Relaxed structures: Hf3Pd2NiGaAl2

The outermost plane of Pd on both faces of a (010) film of Hf3Pd2NiGaAl2 was replaced by Cu, Pt or Au. The film has 18 atoms in its cell. They relaxed, at the in-plane lattice that an earlier step gave it.

A (010) film of Hf3Pd2NiGaAl2, about 12 Å thick ({10-10} on the underlying hexagonal axes), relaxed in PBEsol:
18
Lattice="7.0683 0 0 0 3.4252 0 0 0 23.8182" pbc="T T F"
Hf 0.685 0 6.654
Pd 2.801 1.713 6.88
Al 5.441 1.713 7.248
Hf 3.565 0 8.805
Ni 6.338 0 8.885
Ga 1.054 1.713 8.921
Al 5.446 1.713 10.384
Pd 2.827 1.713 10.893
Hf 0.674 0 11.27
Hf 4.208 0 12.548
Pd 6.361 1.713 12.925
Al 1.912 1.713 13.434
Ni 2.804 0 14.933
Ga 4.588 1.713 14.897
Hf 0.03 0 15.013
Al 1.907 1.713 16.571
Pd 6.335 1.713 16.939
Hf 4.22 0 17.164

A (010) film of Hf3Pd2NiGaAl2, about 12 Å thick ({10-10} on the underlying hexagonal axes), with Cu for the outermost Pd, relaxed in PBEsol:
18
Lattice="7.0683 0 0 0 3.4252 0 0 0 23.5098" pbc="T T F"
Hf 0.697 0 6.542
Cu 2.849 1.713 6.742
Al 5.46 1.713 7.156
Hf 3.554 0 8.635
Ni 6.323 0 8.762
Ga 1.068 1.713 8.767
Al 5.42 1.713 10.232
Pd 2.806 1.713 10.745
Hf 0.653 0 11.116
Hf 4.187 0 12.394
Pd 6.341 1.713 12.765
Al 1.886 1.713 13.278
Ni 2.789 0 14.748
Ga 4.602 1.713 14.743
Hf 0.02 0 14.875
Al 1.926 1.713 16.354
Cu 6.383 1.713 16.768
Hf 4.231 0 16.967

A (010) film of Hf3Pd2NiGaAl2, about 12 Å thick ({10-10} on the underlying hexagonal axes), with Pt for the outermost Pd, relaxed in PBEsol:
18
Lattice="7.0683 0 0 0 3.4252 0 0 0 23.5098" pbc="T T F"
Hf 0.733 0 6.477
Pt 2.808 1.713 6.768
Al 5.434 1.713 7.042
Hf 3.565 0 8.649
Ni 6.327 0 8.693
Ga 1.021 1.713 8.785
Al 5.45 1.713 10.224
Pd 2.823 1.713 10.742
Hf 0.671 0 11.117
Hf 4.205 0 12.393
Pd 6.357 1.713 12.768
Al 1.916 1.713 13.286
Ga 4.555 1.713 14.725
Ni 2.793 0 14.817
Hf 0.031 0 14.861
Al 1.9 1.713 16.468
Pt 6.342 1.713 16.741
Hf 4.268 0 17.033

A (010) film of Hf3Pd2NiGaAl2, about 12 Å thick ({10-10} on the underlying hexagonal axes), with Au for the outermost Pd, relaxed in PBEsol:
18
Lattice="7.0683 0 0 0 3.4252 0 0 0 23.5098" pbc="T T F"
Hf 0.669 0 6.481
Au 2.898 1.713 6.566
Al 5.503 1.713 7.118
Hf 3.579 0 8.648
Ni 6.291 0 8.751
Ga 1.011 1.713 8.776
Al 5.43 1.713 10.247
Pd 2.806 1.713 10.715
Hf 0.645 0 11.118
Hf 4.179 0 12.392
Pd 6.34 1.713 12.795
Al 1.896 1.713 13.262
Ga 4.545 1.713 14.734
Ni 2.757 0 14.759
Hf 0.045 0 14.862
Al 1.969 1.713 16.392
Au 6.433 1.713 16.943
Hf 4.203 0 17.029
